Relaxed structures: Bi3SbSe6

One point defect at a time was put into a sheet of Bi3SbSe6: Se vacancy (site 1 of 6); Se vacancy (site 3 of 6). The perfect cell has 20 atoms. Its lattice was held, and the atoms relaxed.

A neutral Se vacancy (site 1 of 6) in a sheet of Bi3SbSe6, 20-atom cell, relaxed in PBEsol (GPAW):
19
Lattice="-7.0739 4.0796 0 0 -8.1592 0 0 0 20.0068" pbc="T T F"
Se -2.303 -4.07 6.614
Se -5.955 -2.04 6.562
Se -2.303 -0.01 6.614
Sb -1.139 -6.119 8.011
Bi -4.789 -4.249 8.074
Bi -4.789 0.169 8.074
Sb -1.194 -2.04 8.186
Se -3.498 -2.04 9.853
Se -3.527 -6.119 9.973
Se -7.069 0.01 9.961
Se -7.069 4.07 9.961
Bi -5.877 2.04 11.847
Bi -2.359 -4.054 11.903
Bi -5.89 -2.04 11.887
Bi -2.359 -0.025 11.903
Se -1.152 -6.119 13.438
Se -4.699 -4.078 13.457
Se -1.164 -2.04 13.466
Se -4.699 -0.002 13.457

A neutral Se vacancy (site 3 of 6) in a sheet of Bi3SbSe6, 20-atom cell, relaxed in PBEsol (GPAW):
19
Lattice="-7.0739 4.0796 0 0 -8.1592 0 0 0 20.0068" pbc="T T F"
Se -5.985 -2.062 6.563
Se -2.244 0 6.575
Se -5.985 2.062 6.563
Se -2.279 -4.08 6.751
Sb -1.116 -6.147 8.103
Sb -1.116 -2.012 8.103
Bi -4.707 0 8.106
Bi -4.913 -4.08 8.277
Se -7.061 0 9.948
Se -3.537 -6.113 9.97
Se -3.537 -2.046 9.97
Bi -5.917 -2.135 11.752
Bi -5.917 2.135 11.752
Bi -2.34 -4.08 11.909
Bi -2.306 0 11.87
Se -4.724 0 13.267
Se -4.721 -4.08 13.43
Se -1.163 -6.136 13.452
Se -1.163 -2.023 13.452
